Relaxed structures: Ca2Ir2Al

In Ca2Ir2Al, every Al atom was replaced by In or Pb. Each began in the structure of Ca2Ir2Al, and the atoms and the lattice relaxed within its symmetry.

Ca2Ir2In (Immm), relaxed in PBEsol (VASP):
{"group": "Immm", "cell": {"a": 4.283, "b": 5.787, "c": 8.686}, "sites": [["Ca", "4i", 0, 0, 0.2962], ["In", "2b", 0, 0.5, 0.5], ["Ir", "4g", 0, 0.2852, 0]]}

Ca2Ir2Pb (Immm), relaxed in PBEsol (VASP):
{"group": "Immm", "cell": {"a": 4.293, "b": 5.88, "c": 8.85}, "sites": [["Ca", "4i", 0, 0, 0.2957], ["Ir", "4g", 0, 0.2921, 0], ["Pb", "2b", 0, 0.5, 0.5]]}

Ca2Ir2Pb (Immm), held on the lattice of Ca2Ir2Al, relaxed in r2SCAN (VASP):
{"group": "Immm", "cell": {"a": 3.962, "b": 5.702, "c": 9.071}, "sites": [["Ca", "4i", 0, 0, 0.2932], ["Ir", "4g", 0, 0.2918, 0], ["Pb", "2b", 0, 0.5, 0.5]]}

Ca2Ir2Pb (Immm), held on the lattice of Ca2Ir2Al, relaxed in PBEsol (VASP):
{"group": "Immm", "cell": {"a": 3.957, "b": 5.661, "c": 8.961}, "sites": [["Ca", "4i", 0, 0, 0.293], ["Ir", "4g", 0, 0.291, 0], ["Pb", "2b", 0, 0.5, 0.5]]}
